Relaxed structures: In2Ga2S2TeSe

The Te and Se atoms of In2Ga2S2TeSe were arranged in different patterns on the sites that they share. All patterns used one cell of 24 atoms with 6 of these sites, and the atoms and the lattice relaxed.

In2Ga2S2TeSe (P3m1), relaxed in PBE+D3(BJ) (VASP):
{"group": "P3m1", "cell": {"a": 3.88, "c": 16.319}, "sites": [["Ga", "1c", "2/3", "1/3", 0.0822], ["Ga", "1c", "2/3", "1/3", 0.9315], ["In", "1a", 0, 0, 0.4076], ["In", "1a", 0, 0, 0.5774], ["S", "1b", "1/3", "2/3", 0.1397], ["S", "1b", "1/3", "2/3", 0.8733], ["Se", "1c", "2/3", "1/3", 0.3237], ["Te", "1c", "2/3", "1/3", 0.6786]]}
